Relaxed structures: Bi2P2Se3

In Bi2P2Se3, every Se atom was replaced by S or Te. Each began in the structure of Bi2P2Se3, and the atoms and the lattice relaxed within its symmetry.

Bi2P2Te3 (R-3m), held on the lattice of Bi2P2Se3, relaxed in PBEsol (VASP):
{"group": "R-3m", "cell": {"a": 3.537, "c": 44.406}, "sites": [["Bi", "6c", 0, 0, 0.1379], ["P", "6c", 0, 0, 0.2921], ["Te", "3a", 0, 0, 0], ["Te", "6c", 0, 0, 0.4132]]}
